Relaxed structures: Ti2S3Se

In a sheet of Ti2S3Se, every Ti atom was replaced by W or Re. Each began in the structure of Ti2S3Se, and the atoms and the in-plane lattice relaxed within its symmetry.

A sheet of W2S3Se, held on the lattice of Ti2S3Se, relaxed in PBEsol (VASP):
6
Lattice="5.7511 0 0 0 3.3254 0 0 0 16.2316" pbc="T T F"
S 0.968 1.663 6.518
S 3.838 0 6.557
W 1.901 0 8.038
W 4.821 1.663 8.038
S 0.966 1.663 9.544
Se 3.839 0 9.706
